Relaxed structures from a DFT study of interstitial Ti in LiTaO3 (R3c)

They can include metastable forms and reference structures, such as a clean host or a free molecule. Learned potentials proposed many of the starting structures, and made any amorphous part.

A periodic cell (Li16O48Ta16Ti, charge +4), relaxed in r2SCAN:
81
Lattice="5.1374 -8.8982 0 -5.1374 -8.8982 0 -5.1374 -2.9661 -9.201" pbc="T T T"
Ta -5.158 -14.738 -8.528
Ta -7.631 -10.367 -8.524
Ta -5.071 -5.884 -8.519
Ta -2.547 -10.393 -8.38
O -4.154 -16.139 -7.566
O -1.62 -14.98 -7.58
O -4.147 -19.44 -7.502
O -6.752 -14.995 -7.492
O -4.472 -13.269 -7.507
O -6.662 -11.673 -7.515
O -4.196 -10.549 -7.468
O -6.987 -8.822 -7.53
O -1.867 -8.834 -7.469
O -4.083 -7.203 -7.53
O -4.453 -4.351 -7.54
O -1.545 -11.692 -7.425
Li -5.081 -8.839 -6.971
Li -7.682 -13.305 -6.936
Li -2.547 -13.323 -6.931
Li -5.101 -17.775 -6.849
Ta -2.621 -16.259 -6.433
Ta -5.131 -11.846 -6.209
Ta 0.127 -11.778 -6.238
Ta -2.505 -7.45 -6.235
O -3.492 -17.504 -5.207
O -3.12 -14.769 -5.233
O -0.83 -13.274 -5.171
O -6.12 -13.196 -5.23
O -3.448 -12.047 -5.237
O -5.784 -10.303 -5.211
O -0.546 -10.294 -5.221
O -3.569 -8.689 -5.22
O -0.912 -7.572 -5.192
O -6.015 -7.433 -5.184
O -3.341 -5.885 -5.195
O -3.427 -3.162 -5.214
Li -2.597 -19.228 -4.625
Li -5.081 -14.826 -4.645
Li -2.475 -10.327 -4.635
Ti 0.044 -14.819 -4.464
Li -2.576 -16.275 -3.864
Ta -2.619 -13.24 -3.913
Ta -5.115 -8.988 -3.907
Ta 0.033 -8.864 -3.874
Ta -2.43 -4.379 -3.87
O -1.498 -14.687 -3.023
O 0.922 -13.604 -3.02
O -4.511 -7.273 -3.032
O -1.647 -17.865 -2.929
O -4.158 -13.519 -2.898
O -1.876 -11.768 -2.949
O -4.115 -10.19 -2.894
O 1.062 -10.174 -2.931
O -1.606 -9.058 -2.924
O 0.8 -7.334 -2.932
O -1.509 -5.745 -2.916
O -1.879 -2.885 -2.895
Li 0.054 -11.832 -2.385
Li -2.539 -7.374 -2.354
Li 0.035 -2.945 -2.183
Li 2.615 -7.393 -1.801
Ta -2.515 -10.336 -1.592
Ta 2.587 -10.329 -1.569
Ta 0.065 -5.928 -1.568
Ta 0.024 -14.806 -1.482
O -0.882 -1.661 -0.655
O -0.964 -16.134 -0.573
O -0.65 -13.26 -0.644
O -3.521 -11.653 -0.633
O 1.579 -11.658 -0.638
O -0.883 -10.526 -0.609
O -3.173 -8.793 -0.639
O 1.983 -8.813 -0.554
O -0.953 -7.237 -0.62
O -3.449 -6.085 -0.624
O 1.699 -6.144 -0.576
O -0.558 -4.377 -0.643
Li -2.484 -4.375 -0.195
Li -5.087 -8.901 -0.058
Li -2.581 -13.32 -0.015
Li 0.055 -8.85 -0.015

A periodic cell (Li16O48Ta16Ti, charge +2), relaxed in r2SCAN:
81
Lattice="5.1374 -8.8982 0 -5.1374 -8.8982 0 -5.1374 -2.9661 -9.201" pbc="T T T"
Li -2.602 -16.316 -9.174
Li -5.145 -11.905 -9.174
Li -2.562 -7.415 -9.18
Ta -7.683 -10.38 -8.499
Ta -2.62 -10.374 -8.493
Ta -5.153 -5.992 -8.498
Ta -5.154 -14.847 -8.355
O -4.231 -19.424 -7.572
O -1.651 -11.76 -7.564
O -4.434 -4.461 -7.57
O -4.147 -16.179 -7.454
O -1.637 -15.056 -7.489
O -6.81 -15.043 -7.454
O -4.494 -13.305 -7.462
O -6.727 -11.697 -7.486
O -4.251 -10.596 -7.511
O -7.06 -8.852 -7.512
O -1.946 -8.885 -7.489
O -4.139 -7.295 -7.512
Li -7.685 -13.359 -6.888
Li -2.602 -13.397 -6.903
Li -0.029 -8.884 -6.885
Li -5.15 -8.91 -6.85
Ta -0.011 -11.886 -6.471
Ta -2.555 -16.369 -6.171
Ta -5.137 -11.84 -6.169
Ta -2.628 -7.439 -6.171
O -3.57 -17.665 -5.179
O -3.225 -14.805 -5.213
O -6.149 -13.197 -5.207
O -1.01 -13.2 -5.187
O -3.508 -12.065 -5.171
O -0.651 -10.356 -5.189
O -5.786 -10.334 -5.192
O -3.6 -8.754 -5.19
O -6.067 -7.648 -5.188
O -0.944 -7.632 -5.203
O -3.243 -5.907 -5.178
O -3.513 -3.185 -5.187
Li -7.661 -10.375 -4.586
Li -2.637 -10.352 -4.578
Li -5.161 -6.009 -4.582
Li -0.016 -5.947 -4.614
Ti -0.017 -11.878 -4.045
Ta -2.645 -13.433 -3.909
Ta -0.039 -8.822 -3.905
Ta -2.497 -4.487 -3.901
Ta -5.154 -8.911 -3.845
O -1.673 -18.038 -2.903
O -1.581 -14.669 -2.898
O -4.248 -13.562 -2.9
O 0.854 -13.411 -2.937
O -1.778 -11.863 -2.942
O 0.884 -10.359 -2.939
O -4.119 -10.235 -2.906
O -1.643 -9.124 -2.901
O -4.514 -7.353 -2.911
O 0.658 -7.374 -2.899
O -1.578 -5.809 -2.899
O -1.947 -2.942 -2.905
Li -2.599 -7.437 -2.266
Li 2.571 -7.441 -2.252
Li -0.01 -2.957 -2.269
Li -0.002 -11.881 -1.715
Ta -0.024 -14.839 -1.56
Ta -2.563 -10.399 -1.564
Ta 2.549 -10.414 -1.564
Ta -0.012 -5.949 -1.558
O -3.585 -11.743 -0.655
O 1.895 -8.855 -0.654
O -3.485 -6.143 -0.651
O -1.024 -16.144 -0.619
O -0.624 -13.31 -0.554
O 1.535 -11.696 -0.552
O -0.945 -10.631 -0.551
O -3.203 -8.877 -0.617
O -1.001 -7.288 -0.608
O 1.638 -6.135 -0.605
O -0.676 -4.426 -0.607
O -0.954 -1.725 -0.614
Li -5.147 -8.916 -0.214

A periodic cell (Li16O48Ta16Ti), relaxed in r2SCAN:
81
Lattice="5.1374 -8.8982 0 -5.1374 -8.8982 0 -5.1374 -2.9661 -9.201" pbc="T T T"
Li -5.137 -11.869 -9.171
Li -7.695 -7.41 -9.192
Li -2.567 -7.424 -9.178
Ta -7.659 -10.384 -8.519
Ta -2.627 -10.325 -8.534
Ta -5.134 -5.99 -8.534
Ta -5.138 -14.831 -8.367
O -4.235 -19.405 -7.621
O -1.672 -11.735 -7.589
O -4.465 -4.445 -7.596
O -4.147 -16.173 -7.457
O -1.637 -15.057 -7.508
O -6.795 -15.003 -7.458
O -4.464 -13.296 -7.472
O -6.711 -11.699 -7.51
O -4.252 -10.58 -7.529
O -7.053 -8.848 -7.509
O -1.952 -8.843 -7.521
O -4.123 -7.275 -7.521
Li -2.567 -13.37 -6.884
Li -5.121 -8.903 -6.871
Li -0.035 -8.872 -6.894
Li -2.577 -4.423 -6.86
Ta -0.028 -11.84 -6.492
Ta -2.53 -16.343 -6.193
Ta -5.117 -11.846 -6.168
Ta -2.6 -7.403 -6.165
O -3.478 -3.154 -5.324
O -3.54 -17.668 -5.197
O -3.214 -14.795 -5.223
O -6.122 -13.171 -5.222
O -0.967 -13.223 -5.203
O -3.47 -12.052 -5.198
O -5.767 -10.319 -5.205
O -0.714 -10.32 -5.25
O -3.583 -8.731 -5.194
O -6.051 -7.626 -5.192
O -0.929 -7.606 -5.222
O -3.24 -5.88 -5.186
Li -7.611 -10.346 -4.569
Li -2.614 -10.343 -4.606
Li -5.139 -5.974 -4.576
Li -0.044 -5.913 -4.583
Ti 0.085 -11.842 -4.058
Ta -0.015 -8.883 -3.963
Ta -2.591 -13.418 -3.918
Ta -5.132 -8.9 -3.856
Ta -2.583 -4.37 -3.934
O -1.658 -18.008 -2.912
O -1.594 -14.685 -2.898
O -4.207 -13.519 -2.919
O 0.773 -13.483 -2.923
O -1.75 -11.845 -2.945
O 0.956 -10.376 -2.915
O -4.107 -10.233 -2.919
O -1.636 -9.118 -2.915
O -4.494 -7.367 -2.895
O 0.647 -7.374 -2.913
O -1.581 -5.742 -2.887
O -1.91 -2.88 -2.923
Li -2.566 -7.401 -2.305
Li 2.552 -7.412 -2.253
Li -0.007 -2.957 -2.274
Li -0.001 -11.905 -1.726
Ta -0.042 -5.956 -1.664
Ta 0.004 -14.825 -1.563
Ta -2.533 -10.387 -1.599
Ta 2.557 -10.383 -1.564
O -3.554 -11.724 -0.658
O 1.879 -8.84 -0.665
O -1.031 -16.151 -0.636
O 1.556 -11.698 -0.555
O -0.917 -10.619 -0.567
O -3.187 -8.874 -0.631
O -1 -7.274 -0.614
O -3.468 -6.125 -0.648
O 1.641 -6.121 -0.635
O -0.649 -4.417 -0.613
O -0.931 -1.711 -0.631
O -0.626 -13.306 -0.538
Li -5.137 -8.902 -0.149

A periodic cell (Li16O48Ta16Ti, charge +1, atomic moments summing to 0.9 μB), relaxed in r2SCAN:
81
Lattice="5.1374 -8.8982 0 -5.1374 -8.8982 0 -5.1374 -2.9661 -9.201" pbc="T T T"
Li -2.583 -16.322 -9.179
Li -5.151 -11.891 -9.176
Li -2.567 -7.426 -9.174
Ta -7.679 -10.384 -8.502
Ta -2.625 -10.355 -8.504
Ta -5.155 -6.006 -8.504
Ta -5.149 -14.849 -8.353
O -4.233 -19.431 -7.59
O -1.666 -11.755 -7.576
O -4.443 -4.471 -7.573
O -1.644 -15.065 -7.49
O -6.809 -15.033 -7.45
O -4.487 -13.309 -7.454
O -6.722 -11.703 -7.492
O -4.256 -10.595 -7.51
O -7.059 -8.856 -7.508
O -1.954 -8.868 -7.5
O -4.137 -7.295 -7.506
O -4.154 -16.189 -7.449
Li -2.589 -13.396 -6.89
Li -5.142 -8.909 -6.855
Li -0.04 -8.898 -6.882
Li -2.562 -4.453 -6.876
Ta -0.028 -11.887 -6.476
Ta -2.555 -16.369 -6.167
Ta -5.135 -11.846 -6.166
Ta -2.614 -7.426 -6.157
O -3.558 -17.68 -5.178
O -3.233 -14.811 -5.212
O -6.146 -13.19 -5.204
O -1.003 -13.227 -5.199
O -3.499 -12.062 -5.178
O -5.784 -10.335 -5.189
O -0.691 -10.337 -5.249
O -3.597 -8.747 -5.184
O -6.066 -7.645 -5.182
O -0.945 -7.623 -5.202
O -3.247 -5.896 -5.179
O -3.506 -3.172 -5.227
Li -7.649 -10.378 -4.572
Li -2.636 -10.351 -4.59
Li -5.155 -5.995 -4.584
Li -0.027 -5.944 -4.595
Ti -0.003 -11.829 -4.034
Ta -2.617 -13.427 -3.917
Ta -0.041 -8.888 -3.925
Ta -2.539 -4.438 -3.909
Ta -5.147 -8.914 -3.845
O -1.665 -18.03 -2.891
O -1.595 -14.683 -2.893
O -4.234 -13.555 -2.911
O 0.814 -13.449 -2.926
O -1.774 -11.864 -2.923
O 0.939 -10.371 -2.901
O -4.121 -10.243 -2.904
O -1.654 -9.137 -2.905
O -4.51 -7.365 -2.899
O 0.64 -7.388 -2.894
O -1.59 -5.777 -2.894
O -1.94 -2.926 -2.899
Li -2.586 -7.43 -2.276
Li 2.555 -7.436 -2.257
Li -0.011 -2.969 -2.261
Li 0.015 -11.884 -1.71
Ta -0.016 -14.83 -1.566
Ta -2.558 -10.406 -1.566
Ta 2.55 -10.4 -1.551
Ta -0.02 -5.967 -1.611
O -1.033 -16.146 -0.622
O -3.573 -11.748 -0.648
O -3.2 -8.881 -0.618
O 1.882 -8.848 -0.648
O -1.011 -7.286 -0.614
O -3.487 -6.142 -0.645
O 1.633 -6.133 -0.612
O -0.661 -4.432 -0.609
O -0.942 -1.725 -0.612
O -0.629 -13.31 -0.544
O 1.545 -11.701 -0.536
O -0.936 -10.628 -0.548
Li -5.146 -8.91 -0.192

A periodic cell (Li16O48Ta16Ti, charge +3, atomic moments summing to 0.9 μB), relaxed in r2SCAN:
81
Lattice="5.1374 -8.8982 0 -5.1374 -8.8982 0 -5.1374 -2.9661 -9.201" pbc="T T T"
Li -7.702 -16.289 -9.199
Ta -5.141 -14.758 -8.529
Ta -7.655 -10.371 -8.527
Ta -5.068 -5.884 -8.506
Ta -2.534 -10.368 -8.381
O -4.13 -16.136 -7.566
O -1.617 -14.977 -7.575
O -4.154 -19.447 -7.514
O -6.744 -15.001 -7.506
O -4.466 -13.271 -7.519
O -6.664 -11.678 -7.53
O -4.198 -10.546 -7.481
O -6.984 -8.831 -7.541
O -1.876 -8.823 -7.469
O -4.084 -7.205 -7.527
O -4.448 -4.348 -7.54
O -1.542 -11.682 -7.442
Li -5.073 -8.84 -6.955
Li -5.106 -17.772 -6.862
Li -7.677 -13.312 -6.932
Li -2.538 -13.316 -6.931
Ta -2.584 -16.273 -6.411
Ta -5.129 -11.845 -6.225
Ta 0.105 -11.801 -6.211
Ta -2.516 -7.402 -6.202
O -3.497 -17.515 -5.209
O -3.121 -14.774 -5.231
O -6.107 -13.189 -5.237
O -0.877 -13.202 -5.185
O -3.457 -12.041 -5.241
O -5.783 -10.314 -5.217
O -0.554 -10.285 -5.226
O -3.57 -8.693 -5.227
O -0.903 -7.567 -5.191
O -6.05 -7.501 -5.182
O -3.263 -5.866 -5.205
O -3.423 -3.148 -5.217
Li -2.586 -19.223 -4.622
Li -5.079 -14.817 -4.641
Li -2.486 -10.325 -4.635
Ti 0.023 -14.808 -4.396
Li -2.585 -16.283 -3.861
Ta -2.621 -13.243 -3.922
Ta -5.112 -8.978 -3.917
Ta 0.029 -8.866 -3.884
Ta -2.431 -4.38 -3.884
O -1.558 -14.693 -2.994
O 0.947 -13.557 -2.994
O -4.479 -7.324 -2.997
O -1.648 -17.87 -2.926
O -4.179 -13.513 -2.914
O -1.875 -11.779 -2.942
O -4.112 -10.208 -2.909
O 1.06 -10.172 -2.931
O -1.608 -9.064 -2.926
O 0.795 -7.337 -2.931
O -1.512 -5.744 -2.917
O -1.868 -2.878 -2.904
Li 0.059 -11.82 -2.363
Li -2.531 -7.379 -2.343
Li 0.033 -2.944 -2.191
Li 2.607 -7.401 -1.801
Ta -2.523 -10.348 -1.598
Ta 2.598 -10.329 -1.575
Ta 0.06 -5.92 -1.574
Ta 0.024 -14.809 -1.519
O -0.971 -16.124 -0.574
O -0.638 -13.265 -0.646
O -3.52 -11.664 -0.629
O 1.587 -11.66 -0.643
O -0.882 -10.537 -0.618
O -3.175 -8.806 -0.643
O 1.986 -8.814 -0.564
O -0.96 -7.236 -0.634
O -3.455 -6.094 -0.632
O 1.692 -6.136 -0.58
O -0.565 -4.373 -0.639
O -0.877 -1.656 -0.649
Li -2.495 -4.383 -0.19
Li -5.09 -8.891 -0.032
Li 0.055 -8.851 -0.024

A periodic cell (Li16O48Ta16Ti, charge +2), relaxed in r2SCAN:
81
Lattice="5.1374 -8.8982 0 -5.1374 -8.8982 0 -5.1374 -2.9661 -9.201" pbc="T T T"
Ta -5.151 -14.887 -8.701
Ta -5.13 -5.965 -8.575
Ta -7.694 -10.457 -8.508
Ta -2.547 -10.495 -8.504
O -4.114 -7.324 -7.574
O -4.254 -19.469 -7.493
O -4.227 -16.254 -7.491
O -6.735 -15.121 -7.544
O -1.642 -15.068 -7.531
O -4.537 -13.44 -7.52
O -6.725 -11.769 -7.503
O -1.533 -11.791 -7.537
O -4.196 -10.691 -7.53
O -1.805 -8.976 -7.457
O -7.094 -8.895 -7.538
O -4.469 -4.479 -7.532
Li -7.68 -13.416 -6.952
Li -5.14 -8.991 -6.963
Li -2.592 -13.373 -6.927
Ti 0.014 -8.978 -6.52
Ta -2.478 -16.314 -6.244
Li -5.15 -14.82 -6.166
Ta 0.022 -12.029 -6.195
Ta -5.136 -11.922 -6.204
Ta -2.668 -7.433 -6.245
O -3.514 -17.693 -5.256
O -0.9 -7.566 -5.29
O -3.334 -14.872 -5.24
O -6.082 -13.338 -5.241
O -1.016 -13.304 -5.227
O -3.494 -12.163 -5.245
O -0.676 -10.464 -5.23
O -5.777 -10.399 -5.245
O -3.559 -8.801 -5.24
O -6.034 -7.657 -5.23
O -3.226 -5.937 -5.236
O -3.477 -3.237 -5.219
Li -2.599 -10.481 -4.617
Li -2.543 -1.557 -4.601
Li -5.125 -5.982 -4.539
Li 0.01 -5.998 -4.107
Ta -2.578 -13.426 -3.898
Ta -5.129 -8.962 -3.917
Ta -0.006 -8.96 -3.914
Ta -2.543 -4.52 -3.885
O -1.562 -14.752 -2.955
O -1.949 -11.885 -2.955
O -1.888 -2.981 -2.952
O -1.642 -18.065 -2.946
O -4.201 -13.64 -2.876
O 0.948 -13.637 -2.939
O -4.147 -10.297 -2.944
O 1.019 -10.298 -2.936
O -1.687 -9.144 -2.938
O -4.483 -7.442 -2.939
O 0.627 -7.423 -2.864
O -1.539 -5.819 -2.892
Li -0.009 -11.945 -2.497
Li 2.577 -7.482 -2.335
Li -2.559 -7.444 -2.3
Li 0.015 -3.046 -2.335
Ta -2.592 -10.404 -1.658
Ta 0.008 -14.932 -1.619
Ta 2.573 -10.44 -1.649
Ta 0.038 -6.013 -1.51
O -0.67 -13.377 -0.688
O -0.916 -10.64 -0.674
O -1.006 -16.227 -0.636
O -3.572 -11.752 -0.644
O 1.611 -11.804 -0.641
O -3.223 -8.922 -0.603
O 1.949 -8.926 -0.62
O -1 -7.324 -0.567
O -3.497 -6.224 -0.637
O -0.662 -4.476 -0.594
O -0.917 -1.748 -0.639
O 1.667 -6.177 -0.544
Li -2.566 -13.374 -0.052
Li -2.553 -4.557 -0.053
Li 0.018 -8.957 -0.007
Li -0.01 -0.045 -0.017

A periodic cell (Li16O48Ta16Ti, charge +1, atomic moments summing to 0.9 μB), relaxed in r2SCAN:
81
Lattice="5.1374 -8.8982 0 -5.1374 -8.8982 0 -5.1374 -2.9661 -9.201" pbc="T T T"
Ta -7.699 -10.429 -8.695
Ta -5.112 -14.887 -8.52
Ta -2.541 -10.408 -8.522
Ta -5.121 -6.047 -8.532
O -6.811 -15.055 -7.566
O -4.4 -4.488 -7.558
O -4.142 -19.558 -7.537
O -4.144 -16.206 -7.513
O -1.629 -15.121 -7.545
O -4.504 -13.329 -7.54
O -6.79 -11.781 -7.484
O -1.538 -11.747 -7.534
O -4.217 -10.622 -7.518
O -7.084 -8.977 -7.516
O -1.915 -8.929 -7.493
O -4.112 -7.331 -7.539
Li -2.551 -13.411 -6.951
Li 0.011 -8.97 -6.922
Li -5.124 -8.918 -6.904
Ti -2.612 -4.543 -6.551
Ta -2.558 -16.357 -6.213
Ta -5.061 -11.881 -6.234
Ta -0.011 -11.921 -6.229
Li -7.702 -10.37 -6.156
Ta -2.535 -7.469 -6.215
O -6.094 -13.257 -5.261
O -3.501 -17.764 -5.248
O -3.197 -14.83 -5.248
O -0.961 -13.257 -5.238
O -3.459 -12.098 -5.228
O -5.888 -10.412 -5.231
O -0.621 -10.374 -5.233
O -3.593 -8.8 -5.22
O -6.063 -7.687 -5.241
O -0.894 -7.657 -5.23
O -3.256 -5.965 -5.155
O -3.419 -3.056 -5.215
Li -2.538 -10.393 -4.61
Li -5.157 -6.02 -4.563
Li 0.028 -5.991 -4.585
Li 2.606 -10.415 -4.104
Ta -2.545 -13.395 -3.919
Ta -5.114 -8.962 -3.919
Ta 0.016 -8.972 -3.916
Ta -2.57 -4.469 -3.874
O -4.121 -10.291 -2.953
O -1.623 -9.169 -2.95
O 0.684 -7.417 -2.961
O -1.621 -18.058 -2.881
O -1.561 -14.731 -2.941
O -4.185 -13.603 -2.944
O 0.895 -13.566 -2.909
O -1.89 -11.877 -2.944
O 1.039 -10.24 -2.891
O -4.512 -7.422 -2.941
O -1.529 -5.822 -2.93
O -1.907 -2.949 -2.839
Li -2.568 -7.468 -2.519
Li -2.548 -16.377 -2.326
Li 0.031 -11.874 -2.281
Li 0.022 -3.021 -2.298
Ta 0.035 -6 -1.651
Ta -0.011 -14.855 -1.642
Ta -2.553 -10.472 -1.63
Ta 2.615 -10.422 -1.522
O -3.561 -11.778 -0.66
O -3.224 -8.918 -0.682
O -3.467 -6.175 -0.67
O -0.987 -16.183 -0.613
O -0.64 -13.357 -0.613
O 1.578 -11.752 -0.587
O -0.914 -10.645 -0.645
O 1.92 -8.907 -0.575
O -0.941 -7.347 -0.641
O 1.669 -6.186 -0.637
O -0.613 -4.469 -0.641
O -0.891 -1.714 -0.562
Li 0.039 -8.985 -0.031
Li -5.12 -8.936 -0.012
Li -2.55 -4.486 -0.025
Li 2.583 -4.495 -0.009

A periodic cell (Li16O48Ta16Ti), relaxed in r2SCAN:
81
Lattice="5.1374 -8.8982 0 -5.1374 -8.8982 0 -5.1374 -2.9661 -9.201" pbc="T T T"
Ta -5.104 -14.817 -8.552
Ta -7.721 -10.292 -8.594
Ta -2.486 -10.335 -8.562
Ta -5.079 -5.949 -8.456
O -6.697 -11.671 -7.594
O -1.537 -11.676 -7.565
O -4.194 -10.514 -7.632
O -4.192 -19.439 -7.547
O -4.094 -16.119 -7.529
O -6.729 -15.022 -7.528
O -1.607 -14.995 -7.518
O -4.4 -13.287 -7.542
O -7.039 -8.828 -7.524
O -1.876 -8.825 -7.545
O -4.101 -7.258 -7.471
O -4.44 -4.376 -7.52
Li -7.663 -13.322 -6.954
Li -2.497 -13.328 -6.952
Li -5.139 -8.866 -6.969
Li -5.094 -17.768 -6.91
Ta -5.124 -11.811 -6.454
Ta 0.052 -11.847 -6.262
Ta -2.565 -16.289 -6.218
Ta -2.482 -7.397 -6.209
O -0.964 -13.213 -5.293
O -3.516 -11.969 -5.259
O -5.702 -10.33 -5.253
O -0.627 -10.286 -5.311
O -5.97 -7.618 -5.264
O -0.845 -7.592 -5.251
O -3.492 -17.596 -5.197
O -3.171 -14.773 -5.212
O -6.073 -13.074 -5.248
O -3.403 -8.786 -5.16
O -3.151 -5.848 -5.243
O -3.469 -3.115 -5.233
Li -7.658 -10.342 -4.658
Li -5.086 -5.893 -4.657
Li -5.094 -14.792 -4.64
Ti -2.396 -10.395 -4.221
Ta -2.51 -13.25 -3.998
Ta -5.133 -8.837 -3.951
Li -5.163 -11.829 -3.913
Ta 0.031 -8.922 -3.92
Ta -2.53 -4.419 -3.946
O -4.201 -13.384 -2.965
O -4.165 -10.309 -2.989
O -1.507 -5.702 -2.967
O -1.785 -2.882 -2.964
O -1.596 -17.961 -2.945
O -1.498 -14.616 -2.938
O 0.982 -13.507 -2.946
O 1.055 -10.225 -2.944
O -4.43 -7.352 -2.943
O 0.671 -7.309 -2.9
O -1.801 -11.809 -2.817
O -1.625 -8.939 -2.825
Li -2.548 -16.263 -2.359
Li 0.101 -11.847 -2.252
Li -2.517 -7.291 -2.288
Li 0.089 -2.941 -1.846
Ta 0.001 -14.8 -1.68
Ta 0.091 -5.887 -1.673
Ta 2.637 -10.363 -1.622
Ta -2.508 -10.312 -1.579
O 1.624 -11.682 -0.655
O 1.989 -8.82 -0.674
O -0.974 -7.15 -0.651
O -3.455 -6.056 -0.659
O 1.723 -6.077 -0.665
O -0.946 -16.125 -0.643
O -0.583 -13.264 -0.639
O -3.548 -11.659 -0.575
O -0.846 -10.524 -0.586
O -3.232 -8.779 -0.618
O -0.581 -4.358 -0.607
O -0.886 -1.671 -0.615
Li 0.055 -8.794 -0.253
Li -2.516 -13.292 -0.036
Li -5.104 -8.885 -0.002
Li -2.498 -4.402 -0.033

A periodic cell (Li16O48Ta16Ti, charge +2), relaxed in r2SCAN:
81
Lattice="5.1374 -8.8982 0 -5.1374 -8.8982 0 -5.1374 -2.9661 -9.201" pbc="T T T"
Ta -5.104 -14.794 -8.57
Ta -7.714 -10.337 -8.569
Ta -2.491 -10.329 -8.532
Ta -5.056 -5.912 -8.426
O -4.09 -16.117 -7.56
O -4.397 -13.283 -7.552
O -6.671 -11.675 -7.586
O -4.172 -10.521 -7.597
O -1.87 -8.801 -7.559
O -4.175 -19.436 -7.517
O -6.719 -15.016 -7.536
O -1.607 -14.992 -7.513
O -1.506 -11.647 -7.549
O -7.026 -8.83 -7.548
O -4.106 -7.244 -7.457
O -4.443 -4.364 -7.482
Li -2.476 -13.291 -6.969
Li -5.119 -8.875 -6.968
Li -5.107 -17.748 -6.939
Li -7.659 -13.318 -6.928
Ta -5.112 -11.823 -6.42
Ta -2.553 -16.288 -6.289
Ta 0.053 -11.829 -6.212
Ta -2.473 -7.377 -6.215
O -3.524 -17.623 -5.263
O -0.996 -13.138 -5.257
O -5.688 -10.327 -5.254
O -6.015 -7.593 -5.27
O -3.198 -14.769 -5.242
O -6.056 -13.068 -5.232
O -3.465 -11.934 -5.196
O -0.699 -10.312 -5.192
O -3.422 -8.777 -5.187
O -0.846 -7.591 -5.244
O -3.124 -5.838 -5.249
O -3.461 -3.108 -5.213
Li -7.641 -10.351 -4.664
Li -5.068 -5.867 -4.669
Li -5.134 -14.781 -4.647
Ti -2.517 -10.353 -4.227
Ta -5.183 -8.792 -3.961
Ta -2.539 -13.414 -3.948
Li -5.165 -11.818 -3.88
Ta 0.149 -8.819 -3.91
Ta -2.532 -4.415 -3.918
O 0.971 -13.516 -2.956
O -1.852 -11.845 -2.965
O -4.187 -10.26 -2.994
O -1.568 -9.013 -2.958
O -4.426 -7.342 -2.955
O -1.497 -5.713 -2.96
O -1.778 -2.885 -2.957
O -1.617 -17.955 -2.945
O -1.527 -14.673 -2.948
O -4.21 -13.402 -2.948
O 1.059 -10.185 -2.935
O 0.734 -7.297 -2.941
Li -2.526 -16.286 -2.258
Li 0.077 -11.836 -2.312
Li -2.5 -7.325 -2.331
Li 0.062 -2.946 -1.821
Ta 0.048 -14.802 -1.632
Ta 2.638 -10.36 -1.599
Ta -2.532 -10.348 -1.63
Ta 0.047 -5.875 -1.605
O -0.594 -13.264 -0.667
O 1.622 -11.687 -0.667
O 2.001 -8.819 -0.656
O -0.969 -7.197 -0.673
O -3.443 -6.078 -0.651
O 1.704 -6.09 -0.664
O -0.942 -16.117 -0.65
O -3.55 -11.671 -0.583
O -0.86 -10.551 -0.648
O -3.204 -8.801 -0.645
O -0.584 -4.367 -0.593
O -0.878 -1.677 -0.601
Li 0.061 -8.833 -0.223
Li -2.504 -4.401 -0.057
Li -2.512 -13.314 -0.038
Li -5.109 -8.88 -0.003

A periodic cell (Li16O48Ta16Ti, charge +1, atomic moments summing to 0.9 μB), relaxed in r2SCAN:
81
Lattice="5.1374 -8.8982 0 -5.1374 -8.8982 0 -5.1374 -2.9661 -9.201" pbc="T T T"
Ta -5.1 -14.817 -8.553
Ta -7.712 -10.306 -8.581
Ta -2.492 -10.332 -8.55
Ta -5.078 -5.936 -8.437
O -6.685 -11.672 -7.594
O -1.521 -11.661 -7.563
O -4.186 -10.522 -7.62
O -1.875 -8.814 -7.554
O -4.184 -19.43 -7.535
O -4.088 -16.12 -7.535
O -6.724 -15.022 -7.533
O -1.61 -14.991 -7.508
O -4.396 -13.293 -7.548
O -7.033 -8.829 -7.528
O -4.106 -7.254 -7.465
O -4.44 -4.37 -7.507
Li -7.658 -13.321 -6.951
Li -2.49 -13.307 -6.953
Li -5.132 -8.871 -6.965
Li -5.102 -17.76 -6.915
Ta -5.12 -11.825 -6.442
Ta 0.069 -11.841 -6.254
Ta -2.552 -16.285 -6.233
Ta -2.484 -7.387 -6.21
O -0.983 -13.144 -5.268
O -5.689 -10.333 -5.256
O -0.648 -10.287 -5.279
O -5.986 -7.609 -5.264
O -3.5 -17.602 -5.215
O -3.18 -14.778 -5.207
O -6.07 -13.075 -5.245
O -3.498 -11.972 -5.244
O -3.41 -8.781 -5.18
O -0.851 -7.591 -5.246
O -3.145 -5.847 -5.248
O -3.46 -3.11 -5.228
Li -7.648 -10.341 -4.66
Li -5.091 -5.871 -4.668
Li -5.109 -14.79 -4.643
Ti -2.436 -10.384 -4.255
Ta -2.526 -13.314 -3.97
Ta -5.145 -8.824 -3.955
Li -5.161 -11.822 -3.898
Ta 0.072 -8.875 -3.91
Ta -2.533 -4.417 -3.933
O 0.976 -13.51 -2.954
O -4.211 -13.388 -2.956
O -4.158 -10.291 -2.994
O -1.504 -5.706 -2.965
O -1.782 -2.886 -2.965
O -1.597 -17.966 -2.944
O -1.51 -14.639 -2.95
O -1.835 -11.822 -2.876
O 1.05 -10.208 -2.94
O -1.591 -8.986 -2.865
O -4.424 -7.35 -2.945
O 0.696 -7.301 -2.925
Li -2.539 -16.274 -2.337
Li 0.084 -11.844 -2.274
Li -2.505 -7.313 -2.307
Li 0.086 -2.935 -1.831
Ta 0.022 -14.803 -1.661
Ta 2.633 -10.362 -1.612
Ta -2.52 -10.322 -1.584
Ta 0.072 -5.884 -1.645
O -0.588 -13.265 -0.653
O 1.619 -11.687 -0.664
O 1.992 -8.819 -0.671
O -0.974 -7.17 -0.663
O -3.45 -6.065 -0.656
O 1.713 -6.081 -0.669
O -0.945 -16.12 -0.65
O -3.551 -11.662 -0.57
O -0.857 -10.536 -0.607
O -3.23 -8.79 -0.62
O -0.58 -4.362 -0.601
O -0.887 -1.677 -0.607
Li 0.058 -8.811 -0.246
Li -2.517 -13.299 -0.038
Li -5.109 -8.882 -0.002
Li -2.5 -4.401 -0.039
